Relaxed structures: Zr2Ti2CN3

In Zr2Ti2CN3, one N atom in 12 (next to 3 Ti and 3 Zr) was replaced by H or F. All runs used one cell of 32 atoms, in which the atoms and the lattice relaxed.

Zr2Ti2CN3 (R-3m), relaxed in PBEsol (Quantum ESPRESSO):
{"group": "R-3m", "cell": {"a": 3.122, "c": 30.508}, "sites": [["C", "3b", 0, 0, 0.5], ["N", "3a", 0, 0, 0], ["N", "6c", 0, 0, 0.2458], ["Ti", "6c", 0, 0, 0.128], ["Zr", "6c", 0, 0, 0.3774]]}

H substituting for N (next to 3 Ti and 3 Zr) in Zr2Ti2CN3 (R-3m), 1 in 12, relaxed in r2SCAN (VASP):
{"group": "R3m", "cell": {"a": 6.3, "c": 30.745}, "sites": [["C", "3a", 0, 0, 0.5002], ["C", "9b", 0.0016, 0.5008, 0.4996], ["H", "3a", 0, 0, 0.7527], ["N", "3a", 0, 0, 0.2463], ["N", "3a", 0, 0, 0.9998], ["N", "9b", 0.002, 0.501, 0.9994], ["N", "9b", 0.167, 0.334, 0.58], ["N", "9b", 0.1671, 0.3342, 0.0876], ["Ti", "3a", 0, 0, 0.1283], ["Ti", "3a", 0, 0, 0.8706], ["Ti", "9b", 0.003, 0.5015, 0.8722], ["Ti", "9b", 0.0167, 0.5083, 0.1289], ["Zr", "3a", 0, 0, 0.3778], ["Zr", "3a", 0, 0, 0.6225], ["Zr", "9b", 0.1671, 0.3343, 0.956], ["Zr", "9b", 0.1678, 0.3355, 0.7103]]}

H substituting for N (next to 3 Ti and 3 Zr) in Zr2Ti2CN3 (R-3m), 1 in 12, relaxed in PBEsol (Quantum ESPRESSO):
{"group": "R3m", "cell": {"a": 6.246, "c": 30.494}, "sites": [["C", "3a", 0, 0, 0.5002], ["C", "9b", 0.0016, 0.5008, 0.4995], ["H", "3a", 0, 0, 0.7531], ["N", "3a", 0, 0, 0.2459], ["N", "3a", 0, 0, 0.9999], ["N", "9b", 0.0007, 0.5004, 0.9996], ["N", "9b", 0.1671, 0.3342, 0.5794], ["N", "9b", 0.1672, 0.3344, 0.088], ["Ti", "3a", 0, 0, 0.1281], ["Ti", "3a", 0, 0, 0.8709], ["Ti", "9b", 0.0029, 0.5015, 0.8723], ["Ti", "9b", 0.0164, 0.5082, 0.1289], ["Zr", "3a", 0, 0, 0.3778], ["Zr", "3a", 0, 0, 0.6224], ["Zr", "9b", 0.1671, 0.3343, 0.956], ["Zr", "9b", 0.1687, 0.3373, 0.7102]]}

F substituting for N (next to 3 Ti and 3 Zr) in Zr2Ti2CN3 (R-3m), 1 in 12, relaxed in r2SCAN (VASP):
{"group": "R3m", "cell": {"a": 6.316, "c": 30.919}, "sites": [["C", "3a", 0, 0, 0.502], ["C", "9b", 0.0022, 0.5011, 0.4996], ["F", "3a", 0, 0, 0.7516], ["N", "3a", 0, 0, 0.2467], ["N", "3a", 0, 0, 0.9969], ["N", "9b", 0.1668, 0.3336, 0.58], ["N", "9b", 0.1679, 0.3357, 0.3332], ["N", "9b", 0.169, 0.3381, 0.0878], ["Ti", "3a", 0, 0, 0.1283], ["Ti", "3a", 0, 0, 0.8709], ["Ti", "9b", 0.0016, 0.5008, 0.8724], ["Ti", "9b", 0.0249, 0.5125, 0.1307], ["Zr", "3a", 0, 0, 0.3775], ["Zr", "3a", 0, 0, 0.6224], ["Zr", "9b", 0.0013, 0.5006, 0.6227], ["Zr", "9b", 0.1774, 0.3548, 0.7082]]}

F substituting for N (next to 3 Ti and 3 Zr) in Zr2Ti2CN3 (R-3m), 1 in 12, relaxed in PBEsol (Quantum ESPRESSO):
{"group": "R3m", "cell": {"a": 6.262, "c": 30.643}, "sites": [["C", "3a", 0, 0, 0.502], ["C", "9b", 0.0021, 0.5011, 0.4995], ["F", "3a", 0, 0, 0.7529], ["N", "3a", 0, 0, 0.2461], ["N", "3a", 0, 0, 0.9978], ["N", "9b", 0.167, 0.3341, 0.5795], ["N", "9b", 0.1677, 0.3353, 0.3332], ["N", "9b", 0.1682, 0.3363, 0.088], ["Ti", "3a", 0, 0, 0.128], ["Ti", "3a", 0, 0, 0.8712], ["Ti", "9b", 0.0018, 0.5009, 0.8726], ["Ti", "9b", 0.0246, 0.5123, 0.1303], ["Zr", "3a", 0, 0, 0.3776], ["Zr", "3a", 0, 0, 0.6223], ["Zr", "9b", 0.0005, 0.5002, 0.6226], ["Zr", "9b", 0.1756, 0.3511, 0.7084]]}
